Relaxed structures from a DFT study of La on Be's site in BeO (P63mc)

They can include metastable forms and reference structures, such as a clean host or a free molecule. Learned potentials proposed many of the starting structures, and made any amorphous part.

A periodic cell (Be111LaO112, charge -2, atomic moments summing to 0.6 μB), relaxed in r2SCAN:
224
Lattice="-1.3454 11.6517 -4.3705 -9.4179 6.991 4.3705 9.4179 -2.3303 8.741" pbc="T T T"
O -1.34 8.566 -2.727
O -2.698 10.869 -2.709
O 0.016 10.88 -2.732
O -4.042 13.187 -2.698
Be -1.341 10.117 -2.197
Be -2.7 12.426 -2.107
O 0.018 3.835 -0.507
O -1.435 5.625 -0.526
O -2.706 7.833 -0.537
O 0.009 7.821 -0.533
O -4.05 10.106 -0.527
O -1.344 10.119 -0.533
O 1.352 10.108 -0.54
O -5.384 12.412 -0.524
O -2.727 12.405 -0.462
O -6.69 14.713 -0.535
La 0.024 1.616 -0.32
Be -2.741 6.296 0.004
Be 0.007 6.264 -0.013
Be -4.042 8.566 -0.003
Be -1.343 8.571 -0.004
Be 1.364 8.568 -0.001
Be -5.395 10.868 0.018
Be -2.701 10.869 0.022
Be 0.011 10.871 0.019
Be -6.718 13.183 0.005
Be -4.047 13.196 0.026
Be -8.027 15.465 0.009
Be -5.36 15.518 -0.003
Be -9.287 17.751 -0.032
Be -1.393 4.098 0.059
O -5.353 6.196 1.649
O -6.646 8.537 1.576
O -4.007 8.553 1.646
O -8.052 10.945 1.631
O 2.671 10.877 1.637
O -6.701 13.23 1.647
O -5.366 15.542 1.642
O -4.022 3.875 1.653
O -1.347 3.922 1.705
O 1.373 3.916 1.695
O -2.69 6.238 1.667
O 0.012 6.23 1.654
O 2.714 6.232 1.668
O 4.037 8.543 1.654
O -1.333 8.552 1.65
O 1.353 8.551 1.651
O -5.389 10.871 1.665
O -2.692 10.865 1.667
O -0.007 10.865 1.662
O -4.04 13.203 1.667
O -1.349 13.199 1.652
O -9.41 13.252 1.662
O -8.053 15.534 1.661
O -0.005 1.591 2.044
Be -2.68 3.1 2.185
Be 2.698 3.095 2.187
Be -4.015 5.426 2.181
Be 4.041 5.419 2.187
Be -1.339 5.468 2.208
Be 1.362 5.464 2.207
Be -5.336 7.759 2.173
Be -2.674 7.782 2.191
Be 0.012 7.779 2.184
Be 2.703 7.782 2.192
Be -6.803 10.064 2.191
Be -4.047 10.099 2.191
Be -1.345 10.098 2.195
Be 1.348 10.107 2.187
Be 4.03 10.118 2.175
Be -5.384 12.421 2.194
Be -2.687 12.428 2.184
Be 0 12.429 2.182
Be -8.05 12.479 2.194
Be -9.41 14.785 2.188
Be -6.702 14.774 2.192
Be -4.033 14.758 2.195
Be -8.056 17.095 2.182
Be 1.358 0.78 2.256
Be 0.008 3.153 2.29
O -7.56 7.45 3.633
O 6.24 9.772 3.718
O 4.044 0.773 3.821
O -2.674 3.094 3.847
O 2.691 3.086 3.839
O 5.389 3.115 3.823
O -6.622 5.293 3.836
O -3.991 5.416 3.833
O 1.353 5.448 3.849
O 4.017 5.392 3.832
O 5.3 7.624 3.838
O -5.222 7.756 3.83
O -2.64 7.776 3.839
O 0.011 7.771 3.836
O 2.671 7.761 3.838
O -4.026 10.103 3.84
O -1.347 10.097 3.842
O 1.311 10.096 3.838
O 3.9 10.094 3.835
O -5.364 12.429 3.842
O -2.681 12.425 3.835
O 0.005 12.421 3.836
O -7.962 12.614 3.842
O -4.038 14.75 3.828
O -6.688 14.816 3.839
O 1.384 0.754 3.896
O 0.007 3.161 3.92
O -1.332 5.454 3.851
O -6.743 10.087 3.853
Be -6.576 8.476 4.344
Be 4.047 -0.765 4.367
Be 2.713 1.54 4.396
Be 0.004 1.554 4.353
Be 5.393 1.556 4.423
Be -1.344 3.898 4.397
Be 1.364 3.891 4.394
Be 4.037 3.858 4.375
Be 5.355 6.147 4.373
Be -5.331 6.184 4.354
Be -2.67 6.222 4.374
Be 0.012 6.221 4.383
Be 2.699 6.211 4.368
Be 6.617 8.425 4.362
Be -1.319 8.546 4.382
Be 1.343 8.545 4.376
Be 4.017 8.528 4.353
Be -3.966 8.55 4.38
Be 5.252 10.809 4.376
Be -5.379 10.868 4.369
Be -2.687 10.879 4.372
Be -0.009 10.875 4.372
Be 2.641 10.878 4.372
Be -8.003 11.091 4.42
Be -4.023 13.201 4.372
Be -1.334 13.199 4.369
Be -6.66 13.288 4.385
Be -2.682 15.52 4.375
Be -5.354 15.566 4.376
O 2.67 1.548 6.03
O 5.273 1.626 5.985
O -1.35 3.884 6.029
O 1.359 3.878 6.021
O 4.022 3.905 6.014
O 6.698 3.945 6.006
O -5.368 6.214 6.005
O -2.684 6.223 6.013
O 0.011 6.211 6.021
O 2.702 6.224 6.007
O 5.374 6.218 6.023
O -6.716 8.53 6.009
O -4.015 8.547 6.022
O -1.328 8.541 6.027
O 1.344 8.537 6.026
O 4.037 8.542 6.015
O -5.379 10.86 6.016
O -2.686 10.863 6.014
O 0.005 10.86 6.018
O 2.689 10.853 6.03
O 1.383 13.137 6.011
O -4.042 13.163 6.012
O -1.335 13.161 6.016
O -2.713 15.409 5.979
Be 4.072 0.797 6.539
Be 0.006 3.102 6.546
Be 2.708 3.095 6.548
Be 5.378 3.082 6.536
Be -4.025 5.442 6.549
Be 1.369 5.426 6.54
Be 4.039 5.432 6.549
Be -1.336 14.741 6.515
Be 8.027 3.194 6.558
Be -1.343 5.435 6.559
Be 6.716 5.466 6.551
Be -5.363 7.765 6.559
Be -2.678 7.773 6.57
Be 0.005 7.752 6.589
Be 2.692 7.768 6.553
Be 5.373 7.767 6.56
Be -4.028 10.092 6.562
Be -1.339 10.096 6.556
Be 1.344 10.087 6.564
Be 4.032 10.082 6.566
Be -2.686 12.415 6.55
Be 0.014 12.409 6.55
Be 2.719 12.396 6.551
Be -4.039 14.726 6.555
Be 7.362 0.466 6.75
O 1.409 5.399 8.142
O 4.044 0.768 8.205
O 0.012 3.09 8.183
O 2.723 3.079 8.184
O 5.384 3.116 8.208
O -4.036 5.447 8.181
O -1.36 5.418 8.168
O 4.061 5.429 8.19
O 0.004 7.738 8.232
O -2.682 7.782 8.193
O 2.691 7.768 8.194
O -1.338 10.115 8.185
O 1.342 10.096 8.206
O -2.683 12.422 8.199
O 0.013 12.417 8.205
O -1.328 14.769 8.191
O 6.772 0.77 8.283
Be 2.713 1.536 8.73
Be 5.404 1.544 8.706
Be 1.372 3.84 8.711
Be 4.046 3.871 8.73
Be 0.035 6.117 8.744
Be -2.693 6.234 8.718
Be 2.716 6.207 8.701
Be -2.689 10.874 8.738
Be -0.002 10.871 8.749
Be -1.336 13.205 8.728
Be 1.333 8.534 8.759
Be -1.351 8.56 8.752
O 0.124 5.737 10.225
O 1.436 3.699 10.327
O -2.747 6.192 10.305
O -1.372 8.722 10.337
Be 1.507 5.277 10.78
Be 2.748 3.021 10.92
Be -1.38 5.466 10.854
Be -0.07 8.028 11.058

A periodic cell (Be111LaO112, atomic moments summing to 0.7 μB), relaxed in r2SCAN:
224
Lattice="-1.3454 11.6517 -4.3705 -9.4179 6.991 4.3705 9.4179 -2.3303 8.741" pbc="T T T"
O -1.344 8.557 -2.721
O -2.696 10.889 -2.727
O 0.009 10.888 -2.726
O -4.017 13.192 -2.71
Be -1.344 10.11 -2.183
Be -2.761 12.366 -1.98
O 0.003 3.586 -0.729
O -1.394 5.553 -0.533
O -2.701 7.801 -0.533
O 0.002 7.802 -0.531
O -4.045 10.089 -0.531
O -1.345 10.118 -0.522
O 1.356 10.091 -0.531
O -5.395 12.422 -0.528
O -6.704 14.732 -0.533
O -2.789 12.374 -0.385
Be -1.367 4.037 -0.015
Be -2.718 6.266 0.01
Be 0.002 6.266 0.001
Be -4.041 8.551 0.002
Be -1.347 8.563 0.004
Be 1.359 8.552 0.005
Be -5.379 10.874 0.004
Be -6.725 13.197 0.002
Be -8.043 15.484 0.007
Be -5.367 15.526 0.003
Be -9.317 17.766 -0.045
La 0.005 1.555 0.141
Be -2.709 10.844 0.064
Be 0.02 10.844 0.063
Be -4.073 13.206 0.063
O -6.678 8.562 1.603
O -8.03 10.909 1.599
O 2.673 10.88 1.649
O -4.03 3.878 1.654
O -1.361 3.913 1.659
O 1.367 3.912 1.66
O -5.373 6.21 1.658
O -2.695 6.232 1.661
O 0.005 6.224 1.656
O 2.704 6.228 1.664
O -1.338 8.547 1.656
O 1.351 8.546 1.658
O 4.038 8.55 1.658
O -4.019 8.55 1.651
O -5.37 10.88 1.658
O -2.689 10.854 1.693
O -0.003 10.854 1.691
O -9.418 13.213 1.654
O -6.715 13.218 1.651
O -4.052 13.216 1.693
O -1.344 13.204 1.652
O -8.066 15.528 1.659
O -5.378 15.542 1.652
Be -2.684 3.109 2.196
Be 2.689 3.106 2.198
Be -4.024 5.434 2.191
Be 4.033 5.425 2.19
Be -1.348 5.46 2.202
Be 1.356 5.458 2.202
Be -5.345 7.766 2.182
Be -2.679 7.777 2.195
Be 0.005 7.774 2.193
Be 2.692 7.772 2.196
Be -6.719 10.102 2.164
Be -4.035 10.096 2.205
Be -1.345 10.089 2.216
Be 1.34 10.095 2.206
Be 4.005 10.102 2.183
Be -5.383 12.431 2.204
Be -2.684 12.431 2.186
Be -0.005 12.431 2.186
Be -8.056 12.461 2.182
Be -9.417 14.769 2.189
Be -6.714 14.766 2.193
Be -4.041 14.765 2.204
Be -8.057 17.079 2.187
O 0.003 1.47 2.322
Be 0.003 3.15 2.265
Be 1.421 0.713 2.39
O -7.637 7.534 3.659
O 6.297 9.868 3.661
O 4.06 0.778 3.843
O 5.383 3.105 3.84
O -6.656 5.334 3.834
O -4.005 5.423 3.84
O 1.352 5.449 3.849
O 4.02 5.404 3.841
O 5.318 7.663 3.832
O -5.248 7.757 3.838
O -2.653 7.774 3.846
O 0.006 7.77 3.844
O 2.673 7.758 3.845
O -6.749 10.084 3.832
O 3.91 10.091 3.838
O -5.382 12.425 3.85
O -2.689 12.427 3.842
O 0.001 12.428 3.841
O -8.02 12.543 3.838
O -6.705 14.787 3.842
O -4.04 14.758 3.843
O -2.679 3.097 3.852
O 2.687 3.094 3.854
O 0.003 3.193 3.931
O -1.341 5.453 3.85
O -4.038 10.1 3.851
O -1.351 10.096 3.858
O 1.314 10.096 3.851
O 1.449 0.722 3.985
Be 0.002 1.554 4.304
Be 6.632 8.447 4.324
Be -6.577 8.494 4.346
Be 5.237 10.829 4.347
Be -2.685 15.516 4.349
Be 4.04 -0.774 4.373
Be 2.734 1.553 4.433
Be 5.393 1.556 4.373
Be -1.348 3.906 4.41
Be 1.355 3.904 4.41
Be 4.031 3.868 4.378
Be -5.34 6.19 4.365
Be -2.674 6.22 4.377
Be 0.007 6.219 4.38
Be 2.689 6.208 4.378
Be 5.359 6.161 4.375
Be -3.975 8.549 4.383
Be -1.327 8.546 4.383
Be 1.339 8.543 4.38
Be 4.006 8.525 4.364
Be -5.383 10.873 4.379
Be -2.693 10.88 4.377
Be -0.014 10.878 4.377
Be 2.635 10.878 4.384
Be -8.046 11.027 4.357
Be -4.032 13.199 4.372
Be -1.344 13.199 4.367
Be 1.346 13.202 4.371
Be -6.694 13.253 4.386
Be -5.371 15.55 4.376
O 6.685 -0.756 5.974
O 5.381 1.559 6.028
O 4.04 3.883 6.028
O 6.718 3.902 6.017
O -5.375 6.215 6.02
O -2.683 6.218 6.028
O 0.004 6.215 6.033
O 2.693 6.213 6.029
O 5.378 6.209 6.025
O -6.741 8.53 6.029
O -4.024 8.547 6.03
O -1.334 8.543 6.031
O 1.345 8.543 6.029
O 4.038 8.545 6.016
O -5.385 10.862 6.026
O -2.692 10.87 6.025
O -0.001 10.872 6.025
O 2.686 10.871 6.03
O -4.04 13.185 6.019
O -1.344 13.188 6.019
O 1.354 13.184 6.019
O -2.694 15.488 5.976
O 2.709 1.563 6.063
O -1.355 3.896 6.053
O 1.361 3.894 6.052
Be 6.727 0.783 6.536
Be 0.002 3.098 6.546
Be -4.051 14.729 6.548
Be -1.342 14.742 6.53
Be 4.041 0.778 6.572
Be 2.701 3.111 6.575
Be 5.383 3.112 6.56
Be 8.058 3.14 6.551
Be -4.029 5.439 6.555
Be -1.339 5.444 6.574
Be 1.347 5.441 6.574
Be 4.037 5.432 6.559
Be 6.726 5.449 6.558
Be -5.363 7.766 6.564
Be -2.683 7.77 6.556
Be 0.005 7.763 6.567
Be 2.693 7.767 6.551
Be 5.371 7.757 6.556
Be -4.034 10.096 6.562
Be -1.344 10.1 6.554
Be 1.341 10.099 6.559
Be 4.025 10.093 6.564
Be -2.69 12.419 6.554
Be 0.002 12.42 6.557
Be 2.698 12.419 6.56
O 4.039 0.778 8.217
O 6.755 0.766 8.203
O 0.003 3.096 8.193
O 2.701 3.104 8.213
O 5.382 3.109 8.214
O -4.034 5.442 8.199
O -1.337 5.443 8.23
O 1.344 5.442 8.229
O 4.042 5.429 8.202
O -2.689 7.775 8.192
O 0.004 7.765 8.223
O 2.701 7.771 8.19
O -1.345 10.106 8.198
O 1.343 10.103 8.201
O -2.691 12.417 8.206
O 0.005 12.417 8.211
O -1.343 14.745 8.188
Be 5.386 1.554 8.746
Be 1.347 3.864 8.72
Be 4.037 3.881 8.747
Be -2.701 6.228 8.72
Be 2.709 6.222 8.72
Be -1.356 8.558 8.716
Be 1.365 8.554 8.716
Be -2.692 10.874 8.74
Be -0.001 10.871 8.74
Be -1.343 13.191 8.737
Be 0.004 6.217 8.773
O 1.356 3.835 10.347
O -1.381 8.581 10.34
O 0.003 6.22 10.485
Be 0.003 7.901 10.838
Be 2.712 3.074 10.92
Be -1.45 5.373 10.853
Be 1.456 5.372 10.851

A periodic cell (Be51LaO52, charge +1), relaxed in HSE06:
104
Lattice="6.7271 6.991 0 -2.6908 9.3213 0 4.0363 2.3303 8.741" pbc="T T T"
La 0.014 1.548 0.049
Be 2.754 10.883 0.001
Be 4.001 13.255 0.001
O 1.323 3.864 1.638
O 4.024 3.866 1.65
O -0.003 6.212 1.636
O 2.698 6.216 1.647
O 5.37 6.238 1.643
O 1.34 8.549 1.635
O 4.059 8.538 1.633
O -1.349 8.573 1.631
O -0.024 10.86 1.641
O 2.711 10.877 1.649
O 5.407 10.868 1.633
O 4.025 13.221 1.648
Be 2.684 3.099 2.191
Be 1.344 5.449 2.174
Be 4.022 5.42 2.191
Be 0.007 7.762 2.18
Be 2.68 7.77 2.178
O 6.726 8.546 2.185
Be 1.36 10.092 2.175
Be 4.052 10.097 2.18
Be 2.687 12.43 2.19
Be 5.38 12.444 2.179
Be 4.033 14.772 2.175
Be 5.313 7.736 2.353
Be -1.285 10.056 2.356
Be 6.722 10.175 2.357
O 2.687 3.1 3.849
O 1.347 5.446 3.807
O 4.035 5.423 3.845
O -0.003 7.76 3.822
O 2.685 7.782 3.815
O 1.353 10.094 3.807
O 4.05 10.094 3.821
O 2.686 12.43 3.843
O 5.38 12.434 3.815
O 4.042 14.771 3.811
O 5.32 7.739 3.934
O 8.124 7.726 3.936
O 6.722 10.165 3.938
Be 2.677 6.232 4.332
Be 2.696 10.854 4.332
Be 4.05 13.219 4.331
Be 1.348 3.919 4.383
Be 4.032 3.877 4.379
Be 5.39 6.196 4.382
Be 1.336 8.544 4.353
Be 4.009 8.55 4.402
Be 6.726 8.547 4.369
Be 0.027 10.856 4.383
Be 5.361 10.901 4.401
Be 6.731 13.205 4.353
Be 5.392 15.504 4.404
O 5.42 6.219 5.995
O 2.666 6.251 5.96
O 4.026 8.541 6.033
O 1.332 8.553 6.003
O 6.736 8.556 6.024
O 2.692 10.832 5.962
O 5.356 10.889 6.032
O 8.051 10.909 5.996
O 4.078 13.213 5.96
O 6.741 13.21 6.003
O 5.382 15.505 6.036
O 6.731 17.832 5.995
O 4.038 3.884 6.115
Be 2.806 12.361 6.441
Be 4.033 5.567 6.456
Be 8.059 7.737 6.539
Be 2.668 7.797 6.544
Be 5.395 7.785 6.538
Be 9.312 10.038 6.465
Be 1.343 10.097 6.528
Be 4.038 10.081 6.55
Be 6.704 10.108 6.537
Be 5.415 12.436 6.542
Be 8.082 12.447 6.527
Be 4.041 14.739 6.536
Be 6.733 14.754 6.553
O 4.034 5.883 8.037
O 9.031 9.877 8.043
O 3.087 12.201 8.025
O 6.683 5.38 8.202
O 8.013 7.668 8.202
O 5.428 7.832 8.196
O 2.631 7.87 8.202
O 4.07 10.027 8.199
O 6.651 10.104 8.194
O 5.503 12.43 8.201
O 8.138 12.421 8.196
O 6.729 14.759 8.21
O 8.053 17.152 8.198
Be 5.429 6.345 8.713
Be 9.299 8.439 8.718
Be 4.051 8.533 8.728
Be 6.73 8.563 8.733
Be 2.782 10.769 8.712
Be 5.367 10.867 8.728
Be 7.936 10.854 8.712
Be 4.19 13.153 8.716
Be 9.385 13.36 8.714
Be 5.355 15.481 8.739

A periodic cell (Be51LaO52, net moment 1 μB), relaxed in HSE06:
104
Lattice="6.7271 6.991 0 -2.6908 9.3213 0 4.0363 2.3303 8.741" pbc="T T T"
Be 2.757 10.88 0.002
Be 4.002 13.243 0.001
La 0.009 1.551 0.118
O 1.363 3.9 1.649
O -0.001 6.215 1.638
O 2.701 6.228 1.645
O 5.369 6.235 1.638
O 4.055 8.545 1.642
O -1.349 8.568 1.627
O 1.338 8.551 1.639
O 5.374 10.9 1.645
O 4.032 3.87 1.651
O -0.016 10.862 1.653
O 2.706 10.88 1.652
O 4.023 13.229 1.651
Be 2.69 3.105 2.193
Be 4.026 5.425 2.182
Be 1.351 5.453 2.176
Be 0.003 7.763 2.173
Be 2.685 7.778 2.176
Be 1.359 10.096 2.177
Be 4.049 10.105 2.185
Be 2.69 12.433 2.189
Be 5.376 12.448 2.182
Be 4.031 14.779 2.171
O 6.725 8.478 2.299
Be 6.727 10.141 2.261
Be 5.307 7.719 2.366
Be -1.281 10.039 2.369
O 4.03 5.418 3.839
O 1.349 5.456 3.808
O 0.001 7.756 3.82
O 2.674 7.782 3.815
O 1.363 10.093 3.812
O 4.049 10.094 3.827
O 2.688 12.432 3.841
O 5.379 12.445 3.819
O 4.04 14.775 3.812
O 2.691 3.1 3.851
O 6.721 10.188 3.905
O 5.282 7.723 3.953
O 8.162 7.708 3.956
Be 2.678 6.232 4.335
Be 6.727 8.551 4.281
Be 2.7 10.86 4.34
Be 4.048 13.221 4.338
Be 1.341 3.918 4.37
Be 4.031 3.877 4.391
Be 5.38 6.192 4.386
Be 1.335 8.544 4.356
Be 3.997 8.549 4.408
Be 0.038 10.859 4.392
Be 5.371 10.903 4.387
Be 6.732 13.205 4.356
Be 5.398 15.499 4.41
O 5.425 6.218 5.99
O 2.664 6.25 5.955
O 1.331 8.548 6.003
O 4.022 8.544 6.037
O 6.735 8.557 6
O 2.69 10.834 5.965
O 5.358 10.888 6.024
O 8.05 10.908 5.984
O 4.076 13.216 5.96
O 6.741 13.208 6.005
O 5.383 15.503 6.039
O 6.737 17.835 5.998
O 4.038 3.89 6.101
Be 4.035 5.561 6.469
Be 8.054 7.746 6.532
Be 2.67 7.791 6.549
Be 5.402 7.786 6.532
Be 9.322 10.043 6.491
Be 1.342 10.096 6.534
Be 6.707 10.102 6.53
Be 2.794 12.365 6.472
Be 5.41 12.433 6.545
Be 8.086 12.439 6.528
Be 4.038 14.738 6.543
Be 4.037 10.085 6.553
Be 6.731 14.752 6.555
O 4.034 5.908 8.007
O 8.989 9.871 8.034
O 3.13 12.199 8.017
O 6.691 5.387 8.204
O 8.014 7.664 8.198
O 5.431 7.836 8.195
O 2.629 7.862 8.202
O 4.064 10.022 8.2
O 6.635 10.109 8.193
O 5.512 12.434 8.203
O 8.134 12.424 8.194
O 6.728 14.752 8.208
O 8.05 17.106 8.188
Be 5.408 6.338 8.714
Be 4.048 8.532 8.726
Be 9.313 8.457 8.689
Be 6.732 8.566 8.725
Be 2.764 10.791 8.686
Be 7.945 10.846 8.704
Be 5.359 10.871 8.725
Be 4.179 13.151 8.712
Be 9.404 13.347 8.717
Be 5.356 15.484 8.739

A periodic cell (Be51LaO52, charge -1), relaxed in HSE06:
104
Lattice="6.7271 6.991 0 -2.6908 9.3213 0 4.0363 2.3303 8.741" pbc="T T T"
Be 5.242 6.109 0.008
Be -1.241 8.436 0.007
Be 0.194 10.828 -0.001
O 1.339 3.871 1.636
O 4.027 3.866 1.647
O -0.002 6.2 1.644
O 2.689 6.22 1.635
O 1.329 8.544 1.64
O 4.036 8.544 1.643
O 2.716 10.872 1.647
O 5.406 10.869 1.634
O 5.362 6.223 1.659
O -1.338 8.543 1.658
O 0.002 10.863 1.657
O 4.026 13.201 1.661
O 6.729 8.513 2.058
Be 2.689 3.095 2.191
Be 1.344 5.436 2.174
Be 4.02 5.434 2.174
Be 0.003 7.753 2.193
Be 2.677 7.774 2.178
Be 1.361 10.088 2.184
Be 4.056 10.094 2.175
Be 2.689 12.423 2.192
Be 5.379 12.428 2.184
Be 4.03 14.755 2.178
Be 5.339 7.747 2.306
Be -1.31 10.059 2.31
Be 6.733 10.114 2.287
O 2.694 3.101 3.831
O 1.347 5.442 3.805
O 4.028 5.463 3.79
O -0.006 7.747 3.819
O 2.683 7.785 3.801
O 1.355 10.086 3.803
O 4.063 10.087 3.806
O 2.679 12.425 3.827
O 5.379 12.424 3.819
O 4.034 14.755 3.814
O 8.108 7.72 3.901
O 5.336 7.756 3.901
O 6.732 10.143 3.897
Be 2.673 6.244 4.332
Be 2.7 10.843 4.335
Be 1.362 3.899 4.397
Be 4.033 3.93 4.363
Be 5.39 6.211 4.359
Be 1.333 8.543 4.409
Be 4.012 8.545 4.391
Be 6.734 8.545 4.361
Be 0.021 10.841 4.372
Be 5.376 10.886 4.393
Be 4.03 13.196 4.37
Be 6.727 13.198 4.369
Be 5.389 15.497 4.395
O 2.654 6.276 5.947
O 2.756 10.792 5.925
O 4.042 4.109 5.953
O 5.446 6.266 5.97
O 1.315 8.467 5.978
O 4.038 8.526 6.022
O 9.354 8.469 5.953
O 6.739 8.558 6.013
O 5.376 10.869 6.023
O 8.071 10.899 5.996
O 4.054 13.195 5.978
O 6.727 13.182 6.003
O 5.368 15.487 6.023
Be 4.037 5.637 6.417
Be 2.766 2.953 6.541
Be 8.058 7.717 6.532
Be 2.624 7.824 6.527
Be 5.406 7.795 6.536
Be 4.045 10.064 6.539
Be 6.743 10.113 6.537
Be 2.618 12.262 6.536
Be 5.388 12.427 6.538
Be 8.092 12.427 6.511
Be 4.029 14.711 6.522
Be 6.754 14.757 6.53
Be 1.343 10.671 6.761
O 4.043 5.936 8.015
O 8.903 9.845 8.103
O 3.219 12.172 8.105
O 6.687 5.378 8.2
O 8.004 7.643 8.203
O 5.436 7.833 8.196
O 2.625 7.866 8.204
O 4.064 9.995 8.199
O 6.607 10.111 8.196
O 5.543 12.431 8.204
O 8.15 12.42 8.193
O 6.727 14.749 8.21
O 8.043 17.12 8.305
La 4.039 3.812 8.557
Be 5.417 6.333 8.709
Be 4.044 8.514 8.725
Be 6.728 8.569 8.72
Be 5.342 10.872 8.724
Be 7.901 10.855 8.727
Be 6.811 13.211 8.732
Be 9.409 13.35 8.707
Be 5.355 15.469 8.731
Be 8.035 15.572 8.736

A periodic cell (Be51LaO52, charge -2, net moment 1 μB), relaxed in HSE06:
104
Lattice="6.7271 6.991 0 -2.6908 9.3213 0 4.0363 2.3303 8.741" pbc="T T T"
Be 1.414 4.076 0.049
Be 5.254 6.124 0.007
Be 3.917 8.518 0.011
Be 5.33 11.091 0.061
O 0 6.221 1.649
O -1.357 8.56 1.635
O 1.33 8.557 1.643
O -0.009 10.86 1.632
O 2.699 10.878 1.638
O 4.02 13.244 1.639
O 1.358 3.922 1.685
O 4.023 3.867 1.654
O 2.706 6.241 1.663
O 5.355 6.214 1.672
O 4.025 8.55 1.666
O 5.37 10.922 1.691
O 6.704 8.589 2.025
Be 2.676 3.096 2.185
Be 4.022 5.425 2.217
Be 1.351 5.473 2.208
Be -0.01 7.781 2.182
Be 2.681 7.788 2.194
Be 1.345 10.106 2.172
Be 4.042 10.106 2.185
Be 2.697 12.426 2.161
Be 5.376 12.465 2.199
Be 4.019 14.786 2.182
Be 5.361 7.775 2.267
Be -1.357 10.108 2.255
Be 6.72 10.147 2.281
O 2.657 3.086 3.798
O 1.344 5.472 3.827
O -0.015 7.788 3.814
O 2.675 7.799 3.821
O 1.342 10.102 3.804
O 4.053 10.088 3.82
O 2.735 12.399 3.764
O 5.383 12.448 3.814
O 4.022 14.773 3.819
O 4.017 5.407 3.859
O 5.331 7.744 3.898
O 8.085 7.741 3.879
O 6.711 10.16 3.895
Be 2.699 10.845 4.337
Be 4.045 13.216 4.331
Be 4.053 3.791 4.361
Be 1.336 3.923 4.369
Be 2.672 6.243 4.378
Be 5.35 6.196 4.405
Be 4.021 8.546 4.397
Be 1.32 8.558 4.364
Be 6.718 8.557 4.354
Be -0.008 10.867 4.386
Be 5.371 10.906 4.388
Be 6.723 13.229 4.413
Be 5.364 15.527 4.4
O 4.139 3.446 5.847
O 4.06 13.203 5.936
O 5.379 6.25 6.016
O 2.657 6.386 5.961
O 4.048 8.54 6.034
O 9.37 8.463 5.987
O 1.293 8.578 5.999
O 6.727 8.572 6.011
O 2.745 10.721 5.951
O 5.367 10.89 6.02
O 8.032 10.877 5.951
O 6.633 13.284 5.97
O 5.322 15.526 6.029
Be 2.827 12.282 6.4
Be 2.643 3.127 6.488
Be 1.315 10.119 6.515
Be 6.726 10.135 6.54
Be 5.433 12.464 6.524
Be 3.962 14.719 6.547
Be 6.691 14.738 6.529
Be 8.045 7.743 6.553
Be 2.63 7.85 6.553
Be 5.408 7.795 6.558
Be 4.066 10.062 6.561
Be 3.946 5.724 6.692
Be 8.716 12.125 6.757
O 3.174 12.129 7.996
O 8.91 9.792 8.099
O 6.672 5.385 8.22
O 4.044 6.173 8.232
O 8.008 7.635 8.219
O 2.575 7.938 8.206
O 5.495 7.898 8.208
O 4.076 10.002 8.214
O 6.629 10.152 8.203
O 5.51 12.448 8.2
O 6.712 14.77 8.208
O 8.037 17.172 8.193
O 8.151 12.438 8.285
La 4.045 3.953 8.409
Be 4.057 8.515 8.729
Be 6.774 8.609 8.734
Be 2.776 10.785 8.712
Be 5.35 10.889 8.723
Be 4.161 13.14 8.708
Be 6.796 13.213 8.709
Be 5.34 15.47 8.739
Be 8.006 15.625 8.73

A periodic cell (Be51LaO52, charge -3), relaxed in HSE06:
104
Lattice="6.7271 6.991 0 -2.6908 9.3213 0 4.0363 2.3303 8.741" pbc="T T T"
Be 1.411 4.072 0.061
Be 5.328 11.091 0.065
O 0.006 6.22 1.647
O -1.349 8.555 1.642
O 1.339 8.559 1.643
O 0.002 10.852 1.646
O 2.703 10.879 1.634
O 4.023 13.248 1.634
O 1.356 3.936 1.694
O 4.028 3.872 1.65
O 2.712 6.245 1.661
O 5.364 6.227 1.66
O 4.031 8.556 1.659
O 5.363 10.932 1.7
O 6.722 8.612 2.021
Be 2.675 3.098 2.17
Be 4.033 5.428 2.211
Be 1.358 5.48 2.212
Be -0.002 7.781 2.188
Be 2.691 7.79 2.193
Be 1.353 10.107 2.181
Be 4.04 10.115 2.19
Be 2.699 12.431 2.154
Be 5.376 12.474 2.2
Be 4.026 14.791 2.186
Be 5.374 7.794 2.255
Be -1.351 10.112 2.257
Be 6.72 10.164 2.284
O 2.638 3.087 3.769
O 1.358 5.481 3.827
O 0.007 7.786 3.804
O 2.692 7.802 3.819
O 1.351 10.107 3.809
O 4.05 10.101 3.824
O 2.735 12.409 3.751
O 5.389 12.458 3.81
O 4.027 14.78 3.811
O 4.032 5.409 3.851
O 5.341 7.769 3.875
O 8.086 7.751 3.868
O 6.709 10.177 3.894
Be 4.035 3.778 4.341
Be 4.047 13.231 4.335
Be 1.34 3.932 4.362
Be 2.696 6.243 4.388
Be 5.376 6.223 4.401
Be 1.331 8.558 4.373
Be 4.032 8.559 4.401
Be 6.73 8.568 4.358
Be -0.008 10.867 4.392
Be 2.695 10.869 4.369
Be 5.369 10.92 4.396
Be 6.732 13.238 4.418
Be 5.377 15.533 4.437
O 4.044 3.323 5.78
O 8.04 10.888 5.943
O 4.054 13.175 5.916
O 2.695 6.374 5.964
O 5.402 6.356 5.977
O 1.332 8.57 5.997
O 4.058 8.562 6.033
O 6.741 8.599 6.009
O 2.745 10.731 5.972
O 5.373 10.901 6.024
O 6.642 13.28 5.966
O 5.43 15.564 5.988
O 6.665 17.763 5.988
Be 2.768 12.379 6.439
Be 2.618 3.075 6.454
Be 8.047 7.694 6.531
Be 1.322 10.115 6.501
Be 6.734 10.15 6.535
Be 5.42 12.492 6.516
Be 6.673 14.754 6.504
Be 2.653 7.838 6.55
Be 5.431 7.826 6.551
Be 4.061 10.084 6.564
Be 6.054 5.099 6.741
Be 4.048 5.688 6.71
Be 8.774 12.116 6.749
O 3.191 12.096 8.042
O 8.907 9.783 8.066
O 8.005 7.632 8.22
O 2.576 7.938 8.208
O 5.502 7.897 8.211
O 4.085 9.987 8.221
O 6.635 10.157 8.204
O 5.516 12.45 8.202
O 6.717 14.768 8.209
O 8.035 17.169 8.191
O 6.657 5.373 8.284
O 4.036 6.168 8.27
O 8.164 12.434 8.274
La 4.042 3.94 8.402
Be 9.287 8.448 8.73
Be 4.063 8.501 8.724
Be 6.781 8.607 8.725
Be 2.781 10.768 8.723
Be 5.351 10.892 8.718
Be 7.966 10.851 8.738
Be 4.16 13.127 8.731
Be 6.804 13.215 8.693
Be 5.331 15.459 8.707
Be 8.003 15.625 8.72
